Relaxed structures: GeSb2Te4

A uniaxial stress strained GeSb2Te4 along [1-100]. Positive strain is tensile. Indices refer to the conventional cell of the ordered crystal (R-3m). The atoms and the rest of the lattice relaxed, so that the only stress is the imposed one.

GeSb2Te4 (R-3m), relaxed in LDA (CP2K):
{"group": "R-3m", "cell": {"a": 4.247, "c": 38.664}, "sites": [["Ge", "3a", 0, 0, 0], ["Sb", "6c", 0, 0, 0.1418], ["Te", "6c", 0, 0, 0.292], ["Te", "6c", 0, 0, 0.4298]]}

GeSb2Te4 (R-3m), -0.75% uniaxial strain along [1-100], relaxed in PBEsol (VASP):
{"group": "C2/m", "cell": {"a": 7.301, "b": 4.26, "c": 13.208, "beta": 100.89}, "sites": [["Ge", "2a", 0, 0, 0], ["Sb", "4i", 0.1426, 0, 0.4245], ["Te", "4i", 0.0713, 0.5, 0.7115], ["Te", "4i", 0.2075, 0.5, 0.1244]]}

GeSb2Te4 (R-3m), -0.75% uniaxial strain along [1-100], relaxed in LDA (CP2K):
{"group": "C2/m", "cell": {"a": 7.301, "b": 4.26, "c": 13.158, "beta": 100.93}, "sites": [["Ge", "2a", 0, 0, 0], ["Sb", "4i", 0.1429, 0, 0.4253], ["Te", "4i", 0.0709, 0.5, 0.7106], ["Te", "4i", 0.2075, 0.5, 0.1239]]}

GeSb2Te4 (R-3m), -1.5% uniaxial strain along [1-100], relaxed in PBEsol (VASP):
{"group": "C2/m", "cell": {"a": 7.246, "b": 4.273, "c": 13.249, "beta": 101.06}, "sites": [["Ge", "2a", 0, 0, 0], ["Sb", "4i", 0.1434, 0, 0.4246], ["Te", "4i", 0.0716, 0.5, 0.7116], ["Te", "4i", 0.2072, 0.5, 0.1243]]}

GeSb2Te4 (R-3m), -1.5% uniaxial strain along [1-100], relaxed in LDA (CP2K):
{"group": "C2/m", "cell": {"a": 7.245, "b": 4.272, "c": 13.196, "beta": 101.11}, "sites": [["Ge", "2a", 0, 0, 0], ["Sb", "4i", 0.1437, 0, 0.4253], ["Te", "4i", 0.0714, 0.5, 0.7106], ["Te", "4i", 0.2072, 0.5, 0.1239]]}

GeSb2Te4 (R-3m), -2.25% uniaxial strain along [1-100], relaxed in PBEsol (VASP):
{"group": "C2/m", "cell": {"a": 7.191, "b": 4.284, "c": 13.291, "beta": 101.25}, "sites": [["Ge", "2a", 0, 0, 0], ["Sb", "4i", 0.1439, 0, 0.4247], ["Te", "4i", 0.0717, 0.5, 0.7116], ["Te", "4i", 0.2071, 0.5, 0.1242]]}

GeSb2Te4 (R-3m), -2.25% uniaxial strain along [1-100], relaxed in LDA (CP2K):
{"group": "C2/m", "cell": {"a": 7.19, "b": 4.285, "c": 13.236, "beta": 101.29}, "sites": [["Ge", "2a", 0, 0, 0], ["Sb", "4i", 0.1442, 0, 0.4254], ["Te", "4i", 0.0716, 0.5, 0.7107], ["Te", "4i", 0.2071, 0.5, 0.1239]]}

GeSb2Te4 (R-3m), -2.25% uniaxial strain along [1-100], other dimensions held, relaxed in PBEsol (VASP):
{"group": "C2/m", "cell": {"a": 7.191, "b": 4.247, "c": 13.16, "beta": 100.49}, "sites": [["Ge", "2a", 0, 0, 0], ["Sb", "4i", 0.1436, 0, 0.4253], ["Te", "4i", 0.0695, 0.5, 0.712], ["Te", "4i", 0.2073, 0.5, 0.1242]]}

GeSb2Te4 (R-3m), -2.25% uniaxial strain along [1-100], other dimensions held, relaxed in LDA (CP2K):
{"group": "C2/m", "cell": {"a": 7.19, "b": 4.247, "c": 13.109, "beta": 100.53}, "sites": [["Ge", "2a", 0, 0, 0], ["Sb", "4i", 0.1438, 0, 0.4261], ["Te", "4i", 0.0694, 0.5, 0.711], ["Te", "4i", 0.2072, 0.5, 0.1238]]}
